Crystal record: Li4In2GaBi (R-3m)

The starting structure is that of Li2InPb (Fm-3m), with Pb replaced by equal parts of Ga and Bi in one ordered arrangement.

Method
The geometry is from PBEsol (GPAW, 550 eV cutoff) under symmetry constraints. Values from the machine-learned potential MACE-MPA-0 follow a separate relaxation.

Computing times, on virtual CPUs of a shared server
Method | k-points | One run
PBEsol (GPAW) | 9×9×9 | 3.2 min on 6 CPUs
rSCAN (VASP) | 9×9×9 | not given
MACE-MPA-0 | n/a | under 1 s on 1 CPU
One run is the wall time to compute the 8-atom cell from scratch, at fixed geometry with those k-points, plus any analysis of its bands, orbitals and charges, which differs between methods.

A machine-learned potential finds that this structure, once disturbed, distorts and gains at least 8 meV per atom. The density of states is a broadened average over interpolated bands, and can be 20% or more from the value at the Fermi level itself. The k-mesh alone can make changes of about 3% in the density of states, so its trend here is hardly resolved.

Properties
Property | Method and value
Formation energy (eV/atom) | PBEsol gives −0.305, MACE-MPA-0 gives −0.299
Volume per atom (Å³) | PBEsol gives 19.01, MACE-MPA-0 gives 20.09
Bulk modulus (GPa) | MACE-MPA-0 gives 28
Density of states at E_F (states/eV per atom) | PBEsol gives 0.32

It has no band gap in PBEsol. With 12×12×12 k-points in place of 9×9×9, PBEsol gives a density of states at E_F of 0.28 states/eV per atom.

Stability
At 0 K, MACE-MPA-0 finds it unstable, with imaginary vibration in a supercell of 64 atoms (down to 30i cm⁻¹).

Structure
The crystal is trigonal (R-3m). Its primitive cell in JSON:
{"lattice_angstrom": [[-2.3621, 4.0913, 0.0], [2.3621, 4.0913, 0.0], [-2.3621, -1.3638, -7.8683]], "species": ["Li", "Li", "Li", "Li", "Ga", "In", "In", "Bi"], "fractional": [[0.3783, 0.2434, 0.8652], [0.1247, 0.7507, 0.626], [0.8753, 0.2493, 0.374], [0.6217, 0.7566, 0.1348], [0.5, 0.0, 0.5], [0.7588, 0.4825, 0.7237], [0.2412, 0.5175, 0.2763], [0.0, 0.0, 0.0]]}